Magnetic moments of KPdNiF5 (Imma)

The starting structure is that of CsPdNiF5 (Imma), with Cs replaced by K.

VASP relaxed the atoms and the lattice in PBE+U, with PBE PAW potentials (F, K_sv, Ni_pv, Pd), a 520 eV cutoff, Gaussian smearing of 0.05 eV, U = 6.2 eV on Ni d and 5×5×5 k-points along the computed cell's own vectors. r2SCAN was run once at that geometry, with no U, from the same starting spins. The spins are collinear and spin–orbit coupling is left out, so no moment has an orbital part. An atom's moment is the part within a sphere round it, so the atoms' moments needn't add up to the cell's. In a test, such moments on V to Ni lay typically 0.2 to 0.4 μB from measured ordered moments. In a test, a search of spin orders like the one below ended with antiparallel spins for three in four known antiferromagnets, and with parallel ones for seven in eight ferromagnets.

Computing times, on virtual CPUs of a shared server
Method | k-points | Work | Runs | Total CPU time
PBE+U (VASP) | 5×5×5 | 1 cell of 16 atoms, relaxed | 5 | 4.2 h
r2SCAN (VASP) | 5×5×5 | 1 cell of 16 atoms, fixed geometry | 1 | 2.9 h
A total includes any relaxation, mostly from another method's geometry, and further runs for band edges, spin states, other properties or references, whose cells and meshes can differ.

The PBE+U formation energy is against the pure elements, each relaxed by the same method but with no U on Ni. It includes the fitted corrections of Wang et al. (2021) that the Materials Project uses: −0.462 eV for each F and −2.541 eV for each Ni. In a test on known compounds, such values lay typically 0.05 eV per atom from measured enthalpies, and over 0.18 in one case of ten. It doesn't show whether the crystal is stable against other compounds.

The crystal is orthorhombic (Imma). Its 16-atom cell in JSON:
{"lattice_angstrom": [[-3.0753, 3.7004, 5.3496], [3.0753, -3.7004, 5.3496], [3.0753, 3.7004, -5.3496]], "species": ["F", "F", "F", "F", "F", "F", "F", "F", "F", "F", "K", "K", "Ni", "Ni", "Pd", "Pd"], "fractional": [[0.9412, 0.6312, 0.809], [0.0588, 0.8678, 0.69], [0.6778, 0.3688, 0.81], [0.3222, 0.1322, 0.691], [0.0588, 0.3688, 0.191], [0.9412, 0.1322, 0.31], [0.3206, 0.0706, 0.25], [0.6794, 0.9294, 0.75], [0.6778, 0.8678, 0.309], [0.3222, 0.6312, 0.19], [0.3438, 0.5938, 0.75], [0.6562, 0.4062, 0.25], [0.5, 0.0, 0.5], [0.0, 0.0, 0.0], [0.0, 0.0, 0.5], [0.0, 0.5, 0.0]]}

Spin moments in μB, in the same order of atoms:
PBE+U: −0.02 −0.02 0.02 0.02 −0.02 −0.02 0.00 0.00 0.02 0.02 0.00 0.00 1.83 −1.83 0.00 0.00
r2SCAN: −0.03 −0.03 0.03 0.03 −0.03 −0.03 0.00 0.00 0.03 0.03 0.00 0.00 1.74 −1.74 0.00 0.00

Net spin moment of the 16-atom cell: PBE+U gives 0.00 μB, r2SCAN gives 0.00 μB
Formation energy: PBE+U gives −2.253 eV/atom
Volume: PBE+U gives 15.22 Å³ per atom

In PBE+U the state given has antiparallel spins that cancel, and a gap at the computed k-points. Its spins started with sizes of 3 μB on Ni. The crystal was first relaxed from a start with parallel spins, and one other pattern of signs was then tried at that geometry. That lay 4 meV per atom of Ni below the first state, so it was relaxed in its turn and is the one given. The first had parallel spins, with a net moment of 4.00 μB for this cell. So small a difference leaves the true order open. The relaxation kept the symmetry of the atoms and their starting spins. Any distortions of under 0.02 Å were then averaged out.